Orthorhombic Nb3Co2Ni2Si5 from first principles

This crystal was derived from Ti3Co2Ni2Si5 (Pmm2; itself made from CoSi2 by substitution) by replacing Ti by Nb.

Method
PBE: plane-wave DFT, gave the structure
MACE-MPA-0: machine-learned potential, relaxed for itself
r2SCAN: meta-GGA DFT, at the PBE geometry

Computing times, on virtual CPUs of a shared Intel Xeon (Granite Rapids) server
Method | k-points | One run
PBE | 8×9×3 | 99 s on 2 CPUs
r2SCAN | 8×9×3 | 4.6 min on 2 CPUs
MACE-MPA-0 | n/a | under 1 s on 1 CPU
One run is the wall time to compute the 12-atom cell from scratch, at fixed geometry with those k-points, plus any analysis of its bands, orbitals and charges, which differs between methods.

The density of states is a broadened average over interpolated bands, and can be 20% or more from the value at the Fermi level itself. The properties listed below are for a state with no moment on Co or Ni.

Properties
Property | PBE | MACE-MPA-0 | r2SCAN
Formation energy (eV/atom) | −0.382 | −0.314 | n/a
Volume per atom (Å³) | 14.75 | 14.76 | n/a
Bulk modulus (GPa) | n/a | 164 | n/a
Density of states within 0.4 eV of E_F (states/eV per atom) | 0.42 | n/a | 0.36

It has no band gap in PBE.

Stability
At 0 K, MACE-MPA-0 finds no imaginary vibration in a supercell of 48 atoms.

Structure
The crystal is orthorhombic (Pmm2). Its primitive cell in POSCAR format:
Nb3Co2Ni2Si5
1.0
0 3.9751 0
3.8848 0 0
0 0 -11.4599
Si Nb Co Ni
5 3 2 2
Direct
0 0.5 0.6275
0 0.5 0.381
0.5 0 0.8639
0.5 0 0.6173
0 0.5 0.1372
0.5 0 0.383
0.5 0 0.1159
0 0.5 0.875
0.5 0.5 0.2529
0 0 0.5053
0 0 0.9995
0.5 0.5 0.7415